Magnetic moments of Ba3ErVS6 (R-3c)

The starting structure is that of Ba3GdInS6 (R-3c), with Gd replaced by Er, and In replaced by V.

Method
VASP relaxed the atoms and the lattice in PBE, with PBE PAW potentials (S, V_pv, Ba_sv_GW, Er_3), a 520 eV cutoff, Gaussian smearing of 0.05 eV and 3×3×3 k-points along the computed cell's own vectors. The spins are collinear and spin–orbit coupling is left out, so no moment has an orbital part. An atom's moment is the part within a sphere round it, so the atoms' moments needn't add up to the cell's. In a test, such moments on V to Ni lay typically 0.2 to 0.4 μB from measured ordered moments. In a test, a search of spin orders like the one below ended with antiparallel spins for three in four known antiferromagnets, and with parallel ones for seven in eight ferromagnets.

Computing times, on virtual CPUs of a shared Intel Xeon server
Method | k-points | Work | Runs | Total CPU time
PBE (VASP) | 3×3×3 | 1 cell of 22 atoms, relaxed | 3 | 73 min
A total includes any relaxation, mostly from another method's geometry, and further runs for band edges, spin states, other properties or references, whose cells and meshes can differ.

The 4f electrons of Er are frozen in the core, as in Er³⁺, so no computed moment includes theirs. By Hund's rules the free ion has 9 μB, from spin and orbit together, and a crystal's field can lower that. The PBE formation energy is against the pure elements, each relaxed by the same method. It includes the fitted corrections of Wang et al. (2021) that the Materials Project uses: −0.503 eV for each S. In a test on known compounds, such values lay typically 0.05 eV per atom from measured enthalpies, and over 0.18 in one case of ten. It doesn't show whether the crystal is stable against other compounds.

Structure
The crystal is trigonal, R-3c (No. 167, hexagonal axes), with a = 12.020 Å, c = 13.504 Å. These and the sites are of the conventional cell, and the computed one has 22 atoms.

Element | Site | Position | Spin moment in PBE, without the 4f electrons of Er (μB)
S | 36f | 0.1747, 0.1516, 0.1121 | −0.02
V | 6b | 0, 0, 0 | 1.75
Ba | 18e | 0, 0.6249, 1/4 | 0.00
Er | 6a | 0, 0, 1/4 | 0.04

Results
Net spin moment of the 22-atom cell, without the 4f electrons of Er: PBE gives 4.00 μB
Formation energy: PBE gives −2.149 eV/atom
Volume: PBE gives 25.60 Å³ per atom

In PBE the state given has parallel spins, and no gap or one of under 0.1 eV. Its spins started with sizes of 3 μB on V. The crystal was first relaxed from a start with parallel spins, and one other pattern of signs was then tried at that geometry. The first state is the one given. The other had antiparallel spins that cancel, and lay 18 meV per atom of V above it. An order that wasn't tried may lie lower. The relaxation kept the symmetry of the atoms and their starting spins. Any distortions of under 0.02 Å were then averaged out.